Relaxed structures: RuNiAl3

Films of RuNiAl3 with (110) faces were cut to different thicknesses. Each has the bulk's composition, and bare surfaces. The in-plane lattice was held at the bulk's, and all atoms relaxed.

The (110) surface of RuNiAl3 (I4mm), 4.3 Å film, relaxed in PBEsol:
10
Lattice="4.3214 0 0 -2.1607 6.9732 0 0 0 15.1607" pbc="T T F"
Al 2.161 2.727 6.408
Al 0 4.225 6.413
Al 2.161 0.014 6.538
Ru 0 1.495 6.526
Ni 2.161 5.486 6.693
Ni 0 5.486 8.467
Al 0 0.014 8.623
Ru 2.161 1.495 8.634
Al 2.161 4.225 8.748
Al 0 2.727 8.752

The (110) surface of RuNiAl3 (I4mm), 6.5 Å film, relaxed in PBEsol:
15
Lattice="4.3214 0 0 -2.1607 6.9732 0 0 0 17.3214" pbc="T T F"
Al 2.161 2.718 6.358
Al 0 4.251 6.414
Ru 0 1.45 6.543
Al 0 6.953 6.556
Ni 2.161 5.548 6.701
Al 0 0.038 8.661
Ru 2.161 1.501 8.661
Al 0 2.705 8.661
Al 2.161 4.238 8.661
Ni 0 5.464 8.661
Ni 2.161 5.548 10.62
Ru 0 1.45 10.779
Al 0 6.953 10.765
Al 0 4.251 10.908
Al 2.161 2.718 10.964

The (110) surface of RuNiAl3 (I4mm), 8.6 Å film, relaxed in PBEsol:
20
Lattice="4.3214 0 0 -2.1607 6.9732 0 0 0 19.4821" pbc="T T F"
Al 2.161 2.72 6.375
Al 0 4.262 6.409
Ru 0 1.437 6.543
Al 0 6.945 6.547
Ni 2.161 5.549 6.687
Al 0 2.704 8.629
Al 0 0.017 8.669
Ru 2.161 1.468 8.676
Al 2.161 4.274 8.662
Ni 0 5.49 8.689
Al 2.161 0.017 10.813
Ru 0 1.468 10.806
Al 0 4.274 10.82
Ni 2.161 5.49 10.793
Al 2.161 2.704 10.853
Ni 0 5.549 12.795
Ru 2.161 1.437 12.94
Al 2.161 6.945 12.935
Al 0 2.72 13.107
Al 2.161 4.262 13.073
